Relaxed structures: Fe2CoAl4

Superlattices of Fe2CoAl4 and Fe2CoGa4 were built with (110) interfaces. Each has n planes of Al and then n of Ga, and n was varied. Each stands free: its atoms and lattice relaxed, so the two kinds of layer share one in-plane lattice. The two pure crystals are given unstrained, in the same structure.

Fe2CoAl4 (I4/mmm), relaxed in r2SCAN (VASP):
{"group": "I4/mmm", "cell": {"a": 5.619, "c": 5.669}, "sites": [["Al", "8f", 0.25, 0.25, 0.25], ["Co", "2a", 0, 0, 0], ["Fe", "4c", 0, 0.5, 0]]}

Fe2CoAl4 (I4/mmm), relaxed in PBEsol (GPAW):
{"group": "I4/mmm", "cell": {"a": 5.637, "c": 5.677}, "sites": [["Al", "8f", 0.25, 0.25, 0.25], ["Co", "2a", 0, 0, 0], ["Fe", "4c", 0, 0.5, 0]]}

Fe2CoAl2Ga2 (Fmmm), 1 + 1 superlattice, relaxed in PBEsol (GPAW):
{"group": "Fmmm", "cell": {"a": 5.693, "b": 7.95, "c": 7.996}, "sites": [["Al", "8e", 0.25, 0.25, 0], ["Co", "4a", 0, 0, 0], ["Fe", "8c", 0, 0.25, 0.25], ["Ga", "8d", 0.25, 0, 0.25]]}

Fe2CoAl2Ga2 (Cmm2), 2 + 2 superlattice, relaxed in PBEsol (GPAW):
{"group": "Cmm2", "cell": {"a": 5.689, "b": 7.97, "c": 7.985}, "sites": [["Al", "4c", 0.25, 0.25, 0.9985], ["Al", "4d", 0.2454, 0.5, 0.754], ["Co", "2a", 0, 0, 0], ["Co", "2b", 0, 0.5, 0.4998], ["Fe", "4e", 0, 0.2461, 0.2521], ["Fe", "4e", 0, 0.2476, 0.7485], ["Ga", "4c", 0.25, 0.25, 0.5018], ["Ga", "4d", 0.2436, 0.5, 0.2452]]}

Fe2CoGa4 (I4/mmm), relaxed in PBEsol (GPAW):
{"group": "I4/mmm", "cell": {"a": 5.653, "c": 5.691}, "sites": [["Co", "2a", 0, 0, 0], ["Fe", "4c", 0, 0.5, 0], ["Ga", "8f", 0.25, 0.25, 0.25]]}
